Relaxed structures: Mg4GeSiO8

One point defect at a time was put into Mg4GeSiO8: O vacancy (site 4 of 4); Si interstitial. The perfect cell has 28 atoms. Its lattice was held, and the atoms relaxed.

A neutral O vacancy (site 4 of 4) in Mg4GeSiO8 (P3m1), 28-atom cell, relaxed in PBEsol (VASP):
27
Lattice="5.9684 0 0 -2.9842 5.1688 0 0 0 9.7419" pbc="T T T"
Si 2.986 1.722 0.343
O 4.315 0.955 1.028
O 1.725 0.948 1.105
O 3.026 3.201 1.105
O 0.02 3.434 1.439
Mg 3.153 0.006 2.407
Mg 4.556 2.435 2.407
Mg 1.531 2.562 2.527
O 3.031 1.696 3.583
O 0.012 1.846 3.741
O 1.391 4.235 3.741
Ge -0.225 3.576 4.501
Mg 5.769 0.115 4.942
Si 2.955 1.74 5.22
O 1.665 0.967 5.929
O 2.98 3.243 5.929
O 4.243 0.996 5.981
O 0.01 3.44 6.272
Mg 2.968 0.003 7.307
Mg 1.487 2.587 7.291
Mg 4.465 2.597 7.307
O 2.972 1.73 8.452
O 0.005 1.859 8.609
O -1.367 4.235 8.616
O 1.377 4.235 8.609
Ge 0.01 3.44 9.439
Mg -2.961 5.155 9.697

A neutral Si interstitial in Mg4GeSiO8 (P3m1), 28-atom cell, relaxed in PBEsol (VASP):
29
Lattice="5.9684 0 0 -2.9842 5.1688 0 0 0 9.7419" pbc="T T T"
Si 2.984 1.723 0.291
O 1.715 0.99 1.015
O 4.253 0.99 1.015
O 2.984 3.188 1.015
O 0 3.446 1.442
Mg 2.984 0.017 2.421
Mg 1.507 2.576 2.421
Mg 4.462 2.576 2.421
Si 0 0 2.571
O 0 1.501 3.422
O -1.684 4.418 3.422
O 1.684 4.418 3.422
O 2.984 1.723 3.593
Ge 0 3.446 4.728
Mg 0 0 5.158
Si 2.984 1.723 5.221
O 1.684 0.972 5.959
O 4.284 0.972 5.959
O 2.984 3.224 5.959
O 0 3.446 6.507
Mg 2.984 0.016 7.378
Mg 1.506 2.576 7.378
Mg 4.462 2.576 7.378
O 2.984 1.723 8.403
O 0 1.851 8.644
O -1.381 4.243 8.644
O 1.381 4.243 8.644
Ge 0 3.446 9.458
Mg 0 0 9.711
